Relaxed structures: Ti3Co3GeSi2

The amount of Sb in Ti3Co3GeSi2 was varied, by putting it in place of one Si atom in cells of 27 and 18 atoms. In each cell the atoms and the lattice relaxed.

Ti3Co3GeSi2 (P-62m), relaxed in r2SCAN (VASP):
{"group": "P-62m", "cell": {"a": 5.999, "c": 3.757}, "sites": [["Co", "3f", 0, 0.7521, 0], ["Ge", "1b", 0, 0, 0.5], ["Si", "2c", "1/3", "2/3", 0], ["Ti", "3g", 0, 0.4419, 0.5]]}

Sb substituting for Si in Ti3Co3GeSi2 (P-62m), 16.7% Sb, relaxed in r2SCAN (VASP):
{"group": "R3", "cell": {"a": 10.51, "c": 11.312}, "sites": [["Co", "9b", 0.0672, 0.4892, 0.9988], ["Co", "9b", 0.0794, 0.2483, 0.0016], ["Co", "9b", 0.0815, 0.5042, 0.3325], ["Ge", "9b", 0.0052, 0.3374, 0.5], ["Sb", "3a", 0, 0, 0.3351], ["Si", "3a", 0, 0, 0.6697], ["Si", "3a", 0, 0, 0.9952], ["Si", "9b", 0.0107, 0.6714, 0.0002], ["Ti", "9b", 0.1819, 0.704, 0.4986], ["Ti", "9b", 0.1841, 0.7132, 0.1799], ["Ti", "9b", 0.1867, 0.7122, 0.8215]]}

Sb substituting for Si in Ti3Co3GeSi2 (P-62m), 16.7% Sb, relaxed in PBEsol (Quantum ESPRESSO):
{"group": "R3", "cell": {"a": 10.467, "c": 11.238}, "sites": [["Co", "9b", 0.0671, 0.4887, 0.9987], ["Co", "9b", 0.0788, 0.2485, 0.002], ["Co", "9b", 0.0814, 0.5041, 0.3322], ["Ge", "9b", 0.0058, 0.3382, 0.4999], ["Sb", "3a", 0, 0, 0.3355], ["Si", "3a", 0, 0, 0.6696], ["Si", "3a", 0, 0, 0.9951], ["Si", "9b", 0.0109, 0.6717, 0.0003], ["Ti", "9b", 0.182, 0.7043, 0.4985], ["Ti", "9b", 0.1849, 0.7147, 0.1799], ["Ti", "9b", 0.1876, 0.7132, 0.8219]]}
